Relaxed structures: VH2

In VH2, every H atom was replaced by F or Cl. Each began in the structure of VH2, and the atoms and the lattice relaxed within its symmetry.

VF2 (Fm-3m), spin-polarized, unstable to distortion according to a learned potential, relaxed in PBEsol (our DFT code):
{"group": "Fm-3m", "cell": {"a": 5.089}, "sites": [["F", "8c", 0.25, 0.25, 0.25], ["V", "4a", 0, 0, 0]]}

VF2 (Fm-3m), spin-polarized, unstable to distortion according to a learned potential, relaxed in PBE (VASP):
{"group": "Fm-3m", "cell": {"a": 5.18}, "sites": [["F", "8c", 0.25, 0.25, 0.25], ["V", "4a", 0, 0, 0]]}

VCl2 (Fm-3m), spin-polarized, unstable to distortion according to a learned potential, relaxed in PBEsol (our DFT code):
{"group": "Fm-3m", "cell": {"a": 6.101}, "sites": [["Cl", "8c", 0.25, 0.25, 0.25], ["V", "4a", 0, 0, 0]]}

VCl2 (Fm-3m), spin-polarized, unstable to distortion according to a learned potential, relaxed in PBE (VASP):
{"group": "Fm-3m", "cell": {"a": 6.234}, "sites": [["Cl", "8c", 0.25, 0.25, 0.25], ["V", "4a", 0, 0, 0]]}

VCl2 (Fm-3m), spin-polarized, unstable to distortion according to a learned potential, relaxed in r2SCAN (VASP):
{"group": "Fm-3m", "cell": {"a": 6.227}, "sites": [["Cl", "8c", 0.25, 0.25, 0.25], ["V", "4a", 0, 0, 0]]}
